Relaxed structures: MnNbO3

In MnNbO3, every Mn atom was replaced by Fe or Cu. Each began in the structure of MnNbO3, and the atoms and the lattice relaxed within its symmetry.

MnNbO3 (R-3), spin-polarized, unstable to distortion according to a learned potential, relaxed in PBEsol (VASP):
{"group": "R-3", "cell": {"a": 5.168, "c": 14.453}, "sites": [["Mn", "6c", 0, 0, 0.1474], ["Nb", "6c", 0, 0, 0.3458], ["O", "18f", 0.0074, 0.3161, 0.2522]]}

FeNbO3 (R-3), spin-polarized, unstable to distortion according to a learned potential, relaxed in PBEsol (VASP):
{"group": "R-3", "cell": {"a": 5.107, "c": 14.309}, "sites": [["Fe", "6c", 0, 0, 0.1535], ["Nb", "6c", 0, 0, 0.3448], ["O", "18f", 0.0028, 0.6804, 0.2516]]}

CuNbO3 (R-3), unstable to distortion according to a learned potential, relaxed in r2SCAN (VASP):
{"group": "R-3", "cell": {"a": 5.259, "c": 14.239}, "sites": [["Cu", "6c", 0, 0, 0.1297], ["Nb", "6c", 0, 0, 0.3524], ["O", "18f", 0.014, 0.6419, 0.9229]]}

CuNbO3 (R-3), held on the lattice of MnNbO3, relaxed in r2SCAN (VASP):
{"group": "R-3", "cell": {"a": 5.241, "c": 14.582}, "sites": [["Cu", "6c", 0, 0, 0.13], ["Nb", "6c", 0, 0, 0.352], ["O", "18f", 0.014, 0.6422, 0.9241]]}

CuNbO3 (R-3), held on the lattice of MnNbO3, relaxed in PBEsol (VASP):
{"group": "R-3", "cell": {"a": 5.169, "c": 14.448}, "sites": [["Cu", "6c", 0, 0, 0.1344], ["Nb", "6c", 0, 0, 0.3511], ["O", "18f", 0.016, 0.6473, 0.923]]}
